Relaxed structures: MgS2

Shear strain was applied to MgS2 between [0001] and [1-100]. The strain is the decrease of the right angle between them, in hundredths of a radian. Only the atoms relaxed in the strained cells.

MgS2 (R-3m), relaxed in PBEsol (VASP):
{"group": "R-3m", "cell": {"a": 3.931, "c": 13.613}, "sites": [["Mg", "3b", 0, 0, 0.5], ["S", "6c", 0, 0, 0.0767]]}

MgS2 (R-3m), +1.5% shear strain between [0001] and [1-100], relaxed in PBEsol (VASP):
{"group": "C2/m", "cell": {"a": 6.809, "b": 3.931, "c": 5.043, "beta": 115.88}, "sites": [["Mg", "2d", 0, 0.5, 0.5], ["S", "4i", 0.0779, 0, 0.2301]]}

MgS2 (R-3m), +3% shear strain between [0001] and [1-100], relaxed in PBEsol (VASP):
{"group": "C2/m", "cell": {"a": 6.809, "b": 3.931, "c": 5.013, "beta": 115.19}, "sites": [["Mg", "2d", 0, 0.5, 0.5], ["S", "4i", 0.079, 0, 0.2299]]}

MgS2 (R-3m), +4.5% shear strain between [0001] and [1-100], relaxed in PBEsol (VASP):
{"group": "C2/m", "cell": {"a": 6.81, "b": 3.931, "c": 4.983, "beta": 114.5}, "sites": [["Mg", "2d", 0, 0.5, 0.5], ["S", "4i", 0.0802, 0, 0.2297]]}
